Relaxed structures: InAs

One point defect at a time was put into InAs: In vacancy; As vacancy; As interstitial. The perfect cell has 32 atoms. Its lattice was held, and the atoms relaxed.

A neutral In vacancy in InAs (F-43m), 32-atom cell, spin-polarized, relaxed in PBEsol (VASP):
{"group": "I-43m", "cell": {"a": 12.183}, "sites": [["As", "8c", 0.1056, 0.1056, 0.1056], ["As", "24g", 0.1265, 0.1265, 0.6266], ["In", "6b", 0, 0, 0.5], ["In", "24g", 0.0062, 0.2432, 0.2432]]}

A neutral As interstitial in InAs (F-43m), 32-atom cell, spin-polarized, relaxed in PBEsol (VASP):
{"group": "Fmm2", "cell": {"a": 17.23, "b": 17.23, "c": 12.183}, "sites": [["As", "4a", 0, 0, 0.249], ["As", "8b", 0.25, 0.25, 0.2536], ["As", "8c", 0, 0.2498, 0.7418], ["As", "8d", 0.0719, 0, 0.8044], ["As", "8d", 0.245, 0, 0.2399], ["As", "16e", 0.125, 0.1267, 0.4931], ["As", "16e", 0.1274, 0.1282, 0.0017], ["In", "8c", 0, 0.1267, 0.3689], ["In", "8c", 0, 0.136, 0.8824], ["In", "8d", 0.1202, 0, 0.1198], ["In", "8d", 0.1297, 0, 0.6092], ["In", "16e", 0.1289, 0.2474, 0.6253], ["In", "16e", 0.2498, 0.1218, 0.87]]}
